Relaxed structures: Pb5SSe3Te

In Pb5SSe3Te, every Pb atom was replaced by Cd or Sn. Each began in the structure of Pb5SSe3Te, and the atoms and the lattice relaxed within its symmetry.

Cd5SSe3Te (R3m), unstable to distortion according to a learned potential, relaxed in PBEsol (our DFT code):
{"group": "R3m", "cell": {"a": 3.98, "c": 49.533}, "sites": [["Cd", "3a", 0, 0, 0.2005], ["Cd", "3a", 0, 0, 0.3964], ["Cd", "3a", 0, 0, 0.599], ["Cd", "3a", 0, 0, 0.8067], ["Cd", "3a", 0, 0, 0.9976], ["S", "3a", 0, 0, 0.5026], ["Se", "3a", 0, 0, 0.2986], ["Se", "3a", 0, 0, 0.6978], ["Se", "3a", 0, 0, 0.8994], ["Te", "3a", 0, 0, 0.1015]]}

Cd5SSe3Te (R3m), unstable to distortion according to a learned potential, relaxed in LDA (CP2K):
{"group": "R3m", "cell": {"a": 3.962, "c": 49.268}, "sites": [["Cd", "3a", 0, 0, 0.0025], ["Cd", "3a", 0, 0, 0.1934], ["Cd", "3a", 0, 0, 0.4009], ["Cd", "3a", 0, 0, 0.6037], ["Cd", "3a", 0, 0, 0.7993], ["S", "3a", 0, 0, 0.4974], ["Se", "3a", 0, 0, 0.1005], ["Se", "3a", 0, 0, 0.3022], ["Se", "3a", 0, 0, 0.7014], ["Te", "3a", 0, 0, 0.8986]]}
